Trigonal Y2CO from first principles

This crystal was modelled from In2CO (R-3m; itself made from TiN by substitution) by replacing In by Y.

We optimised the atoms and lattice with plane-wave PBEsol in our DFT code, keeping the symmetry. For comparison we relaxed it with the machine-learned potential MACE-MPA-0.

Computing times, on virtual CPUs of a shared Intel Xeon (Granite Rapids) server
Method | k-points | One run
PBEsol (our DFT code) | 12×12×12 | 26 s on 1 CPU
TPSS (VASP) | 12×12×12 | not given
MACE-MPA-0 | n/a | under 1 s on 1 CPU
One run is the wall time to compute the 4-atom cell from scratch, at fixed geometry with those k-points, plus any analysis of its bands, orbitals and charges, which differs between methods.

The density of states is a broadened average over interpolated bands, and can be 20% or more from the value at the Fermi level itself. The orbitals' densities at the program's own Fermi level add up to more than the PBEsol density of states. Two such values in three are over 10% too low, and some by half. The formation energy's elemental references include diamond-cubic C.

Property | PBEsol | MACE-MPA-0
Formation energy (eV/atom) | −1.809 | −1.824
Volume per atom (Å³) | 14.89 | 15.58
Bulk modulus (GPa) | n/a | 123
Density of states at E_F (states/eV per atom) | 0.13 | n/a
Highest phonon at Γ (cm⁻¹) | 563 | 511

It has no band gap in PBEsol, and the states at the Fermi level are mainly C p and Y d.

At 0 K, PBEsol finds no imaginary vibration at the zone centre.

The crystal is trigonal (R-3m). Its primitive cell in fractional coordinates:
a, b, c = 3.489, 3.489, 5.997 Å; α, β, γ = 90°, 106.91°, 60°
C 0 0.5 0.5
O 0 0 0
Y 0.5044 0.2478 0.2565
Y 0.4956 0.7522 0.7435